Crystal record: CsAsCl6 (R-3m)

This crystal was built from CsSbCl6 (R-3m) by replacing Sb by As.

We optimised the atoms and lattice with plane-wave HSE06 in VASP, keeping the symmetry. We then ran the hybrid PBE0 (VASP) on the result. For comparison we relaxed it with r2SCAN (VASP) and the machine-learned potential PET-MAD-S 1.6.

Computing times, on virtual CPUs of a shared Intel Xeon server
Method | k-points | One run
HSE06 (VASP) | 3×3×3 | 7 min on 2 CPUs
r2SCAN (VASP) | 4×4×4 | 2.2 min on 1 CPU
PBE0 (VASP) | 3×3×3 | 1.8 min on 6 CPUs
PET-MAD-S 1.6 | n/a | under 1 s on 1 CPU
One run is the wall time to compute the 8-atom cell from scratch, at fixed geometry with those k-points, plus any analysis of its bands, orbitals and charges, which differs between methods. Semilocal runs correct the energies, forces and stresses of HSE06 (VASP) for a coarse k-mesh, and a single run's time leaves them out.

A machine-learned potential finds that this structure, once disturbed, distorts and gains at least 6 meV per atom. PBE0 is a global hybrid on PBE. PBE0 typically makes a semiconductor's gap 0.5 eV too wide.

Property | Method and value
Band gap (eV) | HSE06 gives 2.45, r2SCAN gives 1.23, PBE0 gives 3.17
Formation energy (eV/atom) | HSE06 gives −0.928, r2SCAN gives −1.050, PET-MAD-S 1.6 gives −1.080
Volume per atom (Å³) | HSE06 gives 32.45, r2SCAN gives 30.77, PET-MAD-S 1.6 gives 30.81
Bulk modulus (GPa) | PET-MAD-S 1.6 gives 11
Harmonic-mean electron mass (m_e) | r2SCAN gives 0.751
Highest TO phonon at Γ (cm⁻¹) | PET-MAD-S 1.6 gives 330

In HSE06 the gap is indirect; the conduction edge is mainly Cl p and As s.

At 0 K, PBEsol in the program VASP finds it unstable, with imaginary vibration at the zone centre (down to 31i cm⁻¹).

The crystal is trigonal (R-3m). Its primitive cell in POSCAR format:
CsAsCl6
1.0
3.4797 2.009 6.1888
-3.4797 2.009 6.1888
0 -4.018 6.1888
Cl As Cs
6 1 1
Direct
0.5826 0.1257 0.5826
0.4174 0.8743 0.4174
0.5826 0.5826 0.1257
0.4174 0.4174 0.8743
0.1257 0.5826 0.5826
0.8743 0.4174 0.4174
0.5 0.5 0.5
0 0 0

As has 6 Cl at 2.25 Å.